Relaxed structures: Ba3GeO5

Biaxial strain was applied to Ba3GeO5 in the (001) plane. Positive strain is tensile. Indices refer to the conventional cell of the ordered crystal (I4/mcm). The atoms and the rest of the lattice relaxed, so that the only stress is the imposed one.

Ba3GeO5 (I4/mcm), +0.5% biaxial strain in the (001) plane, relaxed in PBE (Quantum ESPRESSO):
{"group": "I4/mcm", "cell": {"a": 7.447, "c": 11.692}, "sites": [["Ba", "4a", 0, 0, 0.25], ["Ba", "8h", 0.1836, 0.3164, 0], ["Ge", "4b", 0, 0.5, 0.25], ["O", "4c", 0, 0, 0], ["O", "16l", 0.1342, 0.3658, 0.3431]]}

Ba3GeO5 (I4/mcm), +1% biaxial strain in the (001) plane, relaxed in PBE (Quantum ESPRESSO):
{"group": "I4/mcm", "cell": {"a": 7.484, "c": 11.636}, "sites": [["Ba", "4a", 0, 0, 0.25], ["Ba", "8h", 0.184, 0.316, 0], ["Ge", "4b", 0, 0.5, 0.25], ["O", "4c", 0, 0, 0], ["O", "16l", 0.1337, 0.3663, 0.3433]]}

Ba3GeO5 (I4/mcm), +1.5% biaxial strain in the (001) plane, relaxed in PBE (Quantum ESPRESSO):
{"group": "I4/mcm", "cell": {"a": 7.521, "c": 11.579}, "sites": [["Ba", "4a", 0, 0, 0.25], ["Ba", "8h", 0.1845, 0.3155, 0], ["Ge", "4b", 0, 0.5, 0.25], ["O", "4c", 0, 0, 0], ["O", "16l", 0.1333, 0.3667, 0.3435]]}

Ba3GeO5 (I4/mcm), +1.5% biaxial strain in the (001) plane, other dimensions held, relaxed in PBE (Quantum ESPRESSO):
{"group": "I4/mcm", "cell": {"a": 7.521, "c": 11.75}, "sites": [["Ba", "4a", 0, 0, 0.25], ["Ba", "8h", 0.1854, 0.3146, 0], ["Ge", "4b", 0, 0.5, 0.25], ["O", "4c", 0, 0, 0], ["O", "16l", 0.133, 0.367, 0.343]]}
